Tetragonal Mg2HgZnO4 from first principles

Mg2HgZnO4 was modelled from Mg2CdZnO4 (P4mm; itself made from Mg3ZnO4 by substitution) by replacing Cd by Hg.

Structure relaxed by PBE in the program VASP. Relaxed separately: the machine-learned potential SevenNet-l3i5.

Computing times, on virtual CPUs of a shared server
Method | k-points | One run
PBE (VASP) | 13×13×5 | 2.6 min on 1 CPU
SevenNet-l3i5 | n/a | under 1 s on 1 CPU
One run is the wall time to compute the 8-atom cell from scratch, at fixed geometry with those k-points, plus any analysis of its bands, orbitals and charges, which differs between methods.

The density of states is a broadened average over interpolated bands, and can be 20% or more from the value at the Fermi level itself. The orbitals' densities at the program's own Fermi level add up to more than the PBE density of states. Two such values in three are over 10% too low, and some by half.

The crystal is tetragonal (P4mm). Its primitive cell in POSCAR format:
Mg2HgZnO4
1.0
3.011 0 0
0 -3.011 0
0 0 -10.4006
O Mg Zn Hg
4 2 1 1
Direct
0 0 0.6909
0.5 0.5 0.0165
0 0 0.2423
0.5 0.5 0.4602
0.5 0.5 0.2684
0 0 0.4933
0 0 0.0483
0.5 0.5 0.7801

Property | Method and value
Formation energy (eV/atom) | PBE gives −1.616, SevenNet-l3i5 gives −1.601
Volume per atom (Å³) | PBE gives 11.79, SevenNet-l3i5 gives 11.82
Bulk modulus (GPa) | SevenNet-l3i5 gives 111
Density of states at E_F (states/eV per atom) | PBE gives 0.05

It has no band gap in PBE, and the states at the Fermi level are mainly O p.

At 0 K, SevenNet-l3i5 finds it unstable, with imaginary vibration in a supercell of 32 atoms (down to 89i cm⁻¹).